Orthorhombic Ca8Mg2In from first principles

The starting structure is a calculated one from the Alexandria database (agm005909145).

Structure relaxed by r2SCAN in our DFT code. Also run on that structure: the hybrid HSE06 (our DFT code). Relaxed separately: PBEsol (our DFT code) and the machine-learned potential PET-MAD-S 1.6.

Computing times, on virtual CPUs of a shared AMD EPYC server
Method | k-points | One run
r2SCAN (our DFT code) | 6×6×6 | 2.9 min on 1 CPU
r2SCAN (VASP) | 6×6×6 | not given
PBEsol (our DFT code) | 6×6×6 | 1.8 min on 1 CPU
r2SCAN (our DFT code, second run) | 6×6×6 | 2.8 min on 2 CPUs
HSE06 (our DFT code) | 6×6×6 | 87 s on 12 CPUs
HSE03 (our DFT code) | 6×6×6 | 65 s on 12 CPUs
PET-MAD-S 1.6 | n/a | under 1 s on 1 CPU
One run is the wall time to compute the 11-atom cell from scratch, at fixed geometry with those k-points, plus any analysis of its bands, orbitals and charges, which differs between methods.

HSE06 tends to make a metal's bands too wide and its moments too large, so a GGA is often nearer to measurement. The density of states is a broadened average over interpolated bands, and can be 20% or more from the value at the Fermi level itself.

Property | r2SCAN | HSE06 | PBEsol | PET-MAD-S 1.6
Formation energy (eV/atom) | −0.129 | n/a | −0.110 | −0.126
Volume per atom (Å³) | 36.08 | n/a | 34.61 | 36.05
Density of states within 0.4 eV of E_F (states/eV per atom) | 0.82 | 0.67 | 0.94 | n/a
Highest phonon at Γ (cm⁻¹) | n/a | n/a | 204 | 206

It has no band gap in r2SCAN. It has none in HSE06 or HSE03 either.

At 0 K, PBEsol finds it unstable against strain.

The crystal is orthorhombic (Imm2). Its primitive cell in fractional coordinates:
a, b, c = 5.508, 8.063, 10.183 Å; α, β, γ = 66.68°, 105.69°, 90°
Mg 0.6572 0.7345 0.3143
Mg 0.3428 0.0489 0.6857
Ca 0 0.0027 0
Ca 0.5 0.6737 0
Ca 0.8462 0.7757 0.6925
Ca 0.1538 0.4682 0.3075
Ca 0.7899 0.3078 0.5797
Ca 0.2101 0.8875 0.4203
Ca 0.6051 0.1942 0.2101
Ca 0.3949 0.4044 0.7899
In 0 0.4065 0